Relaxed structures: POF

In POF, every P atom was replaced by As or Sb. Each began in the structure of POF, and the atoms and the lattice relaxed within its symmetry.

POF (P21), relaxed in rVV10 (our DFT code):
{"group": "P2_1", "cell": {"a": 4.576, "b": 4.402, "c": 4.972, "beta": 107.83}, "sites": [["F", "2a", 0.4028, 0.6383, 0.3212], ["O", "2a", 0.1242, 0.2872, 0.9604], ["P", "2a", 0.0583, 0.4974, 0.2212]]}

POF (P21), relaxed in r2SCAN+D3(BJ) (VASP):
{"group": "P2_1", "cell": {"a": 4.534, "b": 4.318, "c": 4.839, "beta": 107.0}, "sites": [["F", "2a", 0.3893, 0.6449, 0.3229], ["O", "2a", 0.1275, 0.2811, 0.9681], ["P", "2a", 0.0535, 0.4967, 0.2223]]}

POF (P21), relaxed in LDA (SIESTA):
{"group": "P2_1", "cell": {"a": 4.343, "b": 4.199, "c": 4.521, "beta": 106.05}, "sites": [["F", "2a", 0.3969, 0.6652, 0.3379], ["O", "2a", 0.1539, 0.2683, 0.9741], ["P", "2a", 0.0504, 0.4893, 0.2419]]}

AsOF (P21), relaxed in LDA (SIESTA) (doubtful: it relaxed to a cell whose proportions differ from the given one's by over 8%):
{"group": "P2_1", "cell": {"a": 3.698, "b": 4.155, "c": 5.565, "beta": 94.97}, "sites": [["As", "2a", 0.3366, 0.5504, 0.3049], ["F", "2a", 0.3266, 0.8288, 0.8637], ["O", "2a", 0.2715, 0.1979, 0.492]]}

SbOF (P21), relaxed in rVV10 (our DFT code):
{"group": "P2_1", "cell": {"a": 3.76, "b": 4.18, "c": 6.208, "beta": 94.68}, "sites": [["F", "2a", 0.3352, 0.7948, 0.8487], ["O", "2a", 0.259, 0.1994, 0.4984], ["Sb", "2a", 0.2899, 0.5829, 0.2986]]}

SbOF (P21), relaxed in HSE06+D3(BJ) (VASP):
{"group": "P2_1", "cell": {"a": 3.761, "b": 4.221, "c": 5.991, "beta": 101.43}, "sites": [["F", "2a", 0.401, 0.7874, 0.8466], ["O", "2a", 0.2657, 0.2161, 0.5052], ["Sb", "2a", 0.2731, 0.5737, 0.292]]}
